Relaxed structures: Pt8Ge3Si5

One point defect at a time was put into Pt8Ge3Si5: Ge-on-Si antisite (site 2 of 4); Pt vacancy (site 1 of 6); N interstitial. The perfect cell has 32 atoms. Its lattice was held, and the atoms relaxed.

Pt8Ge3Si5 (Pm), relaxed in PBE:
{"group": "Pm", "cell": {"a": 5.709, "b": 7.361, "c": 6.077, "beta": 90.26}, "sites": [["Ge", "1a", 0.8176, 0, 0.4121], ["Ge", "2c", 0.183, 0.2492, 0.5877], ["Pt", "1a", 0.0015, 0, 0.8256], ["Pt", "1a", 0.5083, 0, 0.7075], ["Pt", "1b", 0.5107, 0.5, 0.6965], ["Pt", "1b", 0.9964, 0.5, 0.8115], ["Pt", "2c", 0.4953, 0.2551, 0.2923], ["Pt", "2c", 0.995, 0.2597, 0.1882], ["Si", "1a", 0.3199, 0, 0.0859], ["Si", "1b", 0.3156, 0.5, 0.0779], ["Si", "1b", 0.817, 0.5, 0.4147], ["Si", "2c", 0.6833, 0.2505, 0.916]]}

A neutral Ge-on-Si antisite (site 2 of 4) in Pt8Ge3Si5 (Pm), 32-atom cell, relaxed in r2SCAN:
32
Lattice="5.6525 0 -6.0262 -5.6744 0 -6.0473 5.6635 7.3017 0.0106" pbc="T T T"
Si 3.832 5.466 -11.563
Pt -0.061 0 -10.973
Pt 2.873 3.629 -10.248
Ge 1.018 1.81 -9.586
Ge -1.067 0 -8.537
Si 4.617 3.662 -8.543
Pt 2.774 1.84 -7.802
Pt 2.831 5.361 -7.836
Pt -0.033 1.872 -7.174
Pt 5.598 1.925 -7.164
Pt -0.065 5.376 -7.174
Pt 5.63 5.429 -7.164
Ge -3.87 0 -6.581
Si 1.796 0 -6.543
Si 1.776 3.641 -6.505
Si 7.44 3.661 -6.494
Si -1.792 1.823 -5.536
Si 3.842 1.836 -5.526
Si 3.872 5.478 -5.526
Pt 0.013 0 -4.961
Pt -0.021 3.641 -4.892
Pt 5.642 3.661 -4.882
Pt 2.845 0 -4.261
Pt -2.756 0 -4.235
Pt 2.884 3.673 -4.211
Ge 1.035 1.827 -3.525
Ge 1.029 5.491 -3.55
Ge 6.698 5.474 -3.514
Ge -1.02 0 -2.474
Si 4.628 3.64 -2.506
Pt 2.842 1.941 -1.799
Pt 2.785 5.462 -1.765

A neutral Ge-on-Si antisite (site 2 of 4) in Pt8Ge3Si5 (Pm), 32-atom cell, relaxed in PBE:
32
Lattice="5.6952 0 -6.0638 -5.7225 0 -6.09 5.7089 7.3611 0.0131" pbc="T T T"
Si 3.858 5.51 -11.633
Pt -0.079 0 -11.059
Pt 2.883 3.656 -10.319
Ge 1.024 1.818 -9.658
Ge -1.083 0 -8.585
Si 4.647 3.691 -8.596
Pt 2.861 5.389 -7.885
Pt 2.798 1.861 -7.849
Pt -0.028 1.896 -7.219
Pt 5.645 1.954 -7.204
Pt -0.064 5.407 -7.217
Pt 5.681 5.465 -7.206
Ge -3.902 0 -6.639
Si 1.804 0 -6.597
Si 1.782 3.67 -6.546
Si 7.491 3.691 -6.532
Si -1.805 1.837 -5.569
Si 3.871 1.851 -5.556
Si 3.904 5.524 -5.556
Pt 0.008 0 -5.003
Pt -0.037 3.67 -4.921
Pt 5.672 3.691 -4.908
Pt -2.776 0 -4.262
Pt 2.86 0 -4.292
Pt 2.897 3.705 -4.242
Ge 1.044 1.841 -3.551
Ge 1.038 5.543 -3.581
Ge 6.753 5.52 -3.538
Ge -1.027 0 -2.477
Si 4.661 3.67 -2.52
Pt 2.875 1.972 -1.808
Pt 2.812 5.5 -1.772

A neutral Pt vacancy (site 1 of 6) in Pt8Ge3Si5 (Pm), 32-atom cell, relaxed in r2SCAN:
31
Lattice="5.6525 0 -6.0262 -5.6744 0 -6.0473 5.6635 7.3017 0.0106" pbc="T T T"
Si 3.861 5.465 -11.582
Pt -0.046 0.042 -10.98
Pt 2.89 3.629 -10.286
Ge 1.029 1.837 -9.58
Si 4.564 3.668 -8.538
Ge 4.51 7.232 -8.476
Pt 2.765 2.073 -7.757
Pt -0.052 1.828 -7.218
Pt 5.579 1.924 -7.176
Pt 5.514 5.399 -7.197
Pt 0.074 5.471 -7.216
Si 1.809 0.075 -6.574
Si 7.452 3.606 -6.522
Si 1.867 3.919 -6.489
Si 1.716 7.22 -6.541
Si -1.782 1.771 -5.553
Si 3.738 5.334 -5.629
Si 3.851 1.844 -5.501
Pt 5.695 7.3 -4.953
Pt 0.015 3.685 -4.94
Pt 5.66 3.723 -4.885
Pt 2.894 7.201 -4.308
Pt 8.51 7.267 -4.28
Pt 2.921 3.555 -4.038
Ge 1.006 1.842 -3.547
Ge 1.031 5.484 -3.51
Ge 6.86 5.481 -3.456
Ge -1.067 0.02 -2.516
Si 4.701 3.653 -2.49
Pt 2.764 1.683 -1.736
Pt 2.81 5.458 -1.728

A neutral Pt vacancy (site 1 of 6) in Pt8Ge3Si5 (Pm), 32-atom cell, relaxed in PBE:
31
Lattice="5.6952 0 -6.0638 -5.7225 0 -6.09 5.7089 7.3611 0.0131" pbc="T T T"
Si 3.889 5.513 -11.653
Pt -0.055 0.035 -11.069
Pt 2.909 3.663 -10.351
Ge 1.032 1.843 -9.651
Si 4.595 3.695 -8.591
Ge 4.535 7.287 -8.525
Pt 2.787 2.086 -7.805
Pt -0.052 1.845 -7.263
Pt 0.074 5.508 -7.257
Pt 5.63 1.945 -7.218
Pt 5.555 5.433 -7.238
Si 1.814 0.074 -6.629
Si 7.503 3.641 -6.561
Si 1.739 7.27 -6.593
Si 1.885 3.952 -6.534
Si 3.762 5.389 -5.662
Si -1.794 1.787 -5.582
Si 3.885 1.87 -5.533
Pt 0.008 3.705 -4.979
Pt 5.73 7.344 -4.997
Pt 5.696 3.751 -4.915
Pt 2.912 7.269 -4.328
Pt 8.575 7.339 -4.313
Pt 2.94 3.596 -4.061
Ge 1.016 1.85 -3.58
Ge 1.035 5.526 -3.54
Ge 6.919 5.524 -3.475
Ge -1.07 0.018 -2.525
Si 4.735 3.685 -2.495
Pt 2.789 1.714 -1.737
Pt 2.831 5.501 -1.733

A neutral N interstitial in Pt8Ge3Si5 (Pm), 32-atom cell, relaxed in r2SCAN:
33
Lattice="5.6525 0 -6.0262 -5.6744 0 -6.0473 5.6635 7.3017 0.0106" pbc="T T T"
Si 3.881 5.533 -11.592
Pt -0.036 0.036 -11.085
Pt 2.814 3.651 -10.358
Ge 1.023 1.785 -9.659
Si 4.57 3.651 -8.672
Ge -1.054 0.013 -8.558
Pt 2.821 1.888 -7.948
Pt 2.821 5.414 -7.948
Pt 8.331 5.607 -7.623
Pt 5.563 1.989 -7.254
Pt 5.563 5.313 -7.254
Pt 0.046 1.84 -7.21
Pt 0.046 5.461 -7.21
Si 1.747 3.651 -6.669
Si 1.836 0.129 -6.516
Si 7.401 3.651 -6.537
Si 1.836 7.172 -6.516
Si -1.771 1.769 -5.566
Si 3.834 1.823 -5.62
Si 3.834 5.479 -5.62
Pt 5.638 7.266 -5.037
Pt -0.111 3.651 -4.941
Pt 5.565 3.651 -4.866
Pt 2.728 3.651 -4.578
Pt 2.863 0.077 -4.252
Pt 2.863 7.225 -4.252
Ge 1.009 1.785 -3.598
Ge 1.009 5.517 -3.598
Ge 6.698 5.517 -3.611
N 3.227 3.651 -2.491
Si 4.917 3.651 -2.492
Ge 4.62 7.289 -2.51
Pt 2.678 1.694 -1.597

A neutral N interstitial in Pt8Ge3Si5 (Pm), 32-atom cell, relaxed in PBE:
33
Lattice="5.6952 0 -6.0638 -5.7225 0 -6.09 5.7089 7.3611 0.0131" pbc="T T T"
Si 3.91 5.575 -11.652
Pt -0.048 0.033 -11.173
Pt 2.827 3.681 -10.413
Ge 1.029 1.793 -9.734
Si 4.602 3.681 -8.719
Ge -1.065 0.01 -8.607
Pt 2.841 1.905 -7.998
Pt 2.841 5.456 -7.998
Pt 8.411 5.638 -7.663
Pt 0.04 1.864 -7.257
Pt 5.615 2.007 -7.293
Pt 5.615 5.354 -7.293
Pt 0.04 5.497 -7.257
Si 1.751 3.681 -6.718
Si 1.847 0.126 -6.569
Si 7.448 3.681 -6.562
Si 1.847 7.235 -6.569
Si 3.863 1.837 -5.655
Si 3.863 5.524 -5.655
Si -1.785 1.786 -5.589
Pt 5.675 7.328 -5.083
Pt -0.123 3.681 -4.974
Pt 5.591 3.681 -4.897
Pt 2.737 3.681 -4.61
Pt 2.885 0.075 -4.281
Pt 2.885 7.286 -4.281
Ge 1.022 1.802 -3.624
Ge 1.022 5.559 -3.624
Ge 6.752 5.568 -3.644
N 3.245 3.681 -2.519
Si 4.952 3.681 -2.512
Ge 4.658 7.352 -2.517
Pt 2.716 1.723 -1.6
